Computed properties of V4Fe3W (Im-3m)

V4Fe3W was built from VW (Pm-3m) by replacing 75% of the W by Fe in an ordered pattern.

Method
Our DFT code relaxed the cell in r2SCAN, with our DFT code's soft PAW datasets, plane waves to 500 eV, Gaussian smearing of 0.1 eV. That geometry also served for PBEsol+SOC (VASP). A copy was also relaxed with PBEsol (our DFT code).

Computing times, on virtual CPUs of a shared AMD EPYC server
Method | k-points | One run
r2SCAN (our DFT code) | 8×8×8 | 62 s on 1 CPU
PBEsol (our DFT code) | 8×8×8 | 35 s on 1 CPU
PBEsol+SOC (VASP) | 8×8×8 | not given
SCAN (VASP) | 8×8×8 | not given
OFR2 (VASP) | 8×8×8 | not given
RPA@PBEsol (VASP) | n/a | not given
One run is the wall time to compute the 8-atom cell from scratch, at fixed geometry with those k-points, plus any analysis of its bands, orbitals and charges, which differs between methods. The RPA's time for a cell covers about twenty starts of its program, on the primitive cell and several k-meshes, which count as one run.

r2SCAN tends to overstate a metal's moments. The density of states is a broadened average over interpolated bands, and can be 20% or more from the value at the Fermi level itself. The spins were started parallel, and another order may lie lower.

Structure
data_V4Fe3W
_symmetry_space_group_name_H-M 'Im-3m'
_symmetry_Int_Tables_number 229
_cell_length_a 5.954
_cell_length_b 5.954
_cell_length_c 5.954
_cell_angle_alpha 90
_cell_angle_beta 90
_cell_angle_gamma 90
loop_
_atom_site_label
_atom_site_fract_x
_atom_site_fract_y
_atom_site_fract_z
V1 0.25 0.25 0.25
Fe1 0 0 0.5
W1 0 0 0

Stability
At 0 K, r2SCAN finds no imaginary vibration at the zone centre. Its r2SCAN energy of mixing from VW and VFe in the Pm-3m structure is +23 meV/atom. The RPA's numerical error is about 5 meV per atom in a crystal with a clear gap and 15 in one without (40 in a magnetic metal), or at times three times that, so it doesn't resolve smaller differences. Its formation energies count from magnetic elements whose own energies can be 0.1 to 0.2 eV per atom off. Between two structures, the frozen 4f shell of W can add up to 5 meV per atom for each 1% by which their volumes differ. In RPA@PBEsol (VASP), at the r2SCAN geometry and so with some strain energy, this crystal's formation energy from the elements is −0.029 eV/atom, and its energy of mixing from VW and VFe in the Pm-3m structure is 30.3 meV/atom.

Properties
Formation energy (eV/atom): PBEsol gives −0.114
Spin moment per atom (μB): PBEsol gives 0.19, PBEsol+SOC gives 0.23
Volume per atom (Å³): PBEsol gives 12.18
Bulk modulus (GPa): PBEsol gives 234
Density of states within 0.4 eV of E_F (states/eV per atom): PBEsol gives 1.14, PBEsol+SOC gives 1.11
Shear modulus (GPa): PBEsol gives 96

The hybrid HSE06 in our DFT code has no result, as its electronic state failed the program's own checks. The hybrid HISS in our DFT code has no result, as its electronic state failed the program's own checks.